Relaxed structures: BaLaZnNbO6

In BaLaZnNbO6, every Ba atom was replaced by Sr or Pb. Each began in the structure of BaLaZnNbO6, and the atoms and the lattice relaxed within its symmetry.

BaLaZnNbO6 (P1), relaxed in r2SCAN (VASP):
10
Lattice="5.7179 -0.0037 -0.0022 -2.8099 4.9589 0.0108 -2.8117 -1.6475 4.6761" pbc="T T T"
Ba 0.003 -0.001 0.007
O -1.505 2.519 0.225
O 1.404 2.201 0.269
Nb 0.057 3.298 1.188
O 1.732 -0.401 2.265
La -2.798 1.734 2.295
O 1.605 3.925 2.287
O -0.339 1.795 2.476
Zn 0.054 0.014 3.509
O -2.606 3.021 4.461

PbLaZnNbO6 (R3), relaxed in r2SCAN (VASP):
{"group": "R3", "cell": {"a": 5.711, "c": 13.907}, "sites": [["La", "3a", 0, 0, 0.5149], ["Nb", "3a", 0, 0, 0.2543], ["O", "9b", 0.0031, 0.4497, 0.9914], ["O", "9b", 0.0962, 0.739, 0.8267], ["Pb", "3a", 0, 0, 0.0186], ["Zn", "3a", 0, 0, 0.758]]}

SrLaZnNbO6 (P1), held on the lattice of BaLaZnNbO6, relaxed in PBEsol (GPAW):
10
Lattice="5.6868 -0.0004 0.0012 -2.7917 4.9282 0.0116 -2.7945 -1.6371 4.6482" pbc="T T T"
O 1.247 2.078 0.188
O -1.591 2.606 0.29
Nb 0.065 3.273 1.177
O 1.688 3.87 2.18
O 1.78 -0.374 2.3
La -2.759 1.727 2.292
O -0.313 1.83 2.53
Zn 0.059 0.009 3.491
O -2.511 3.029 4.454
Sr 0.078 3.251 4.648
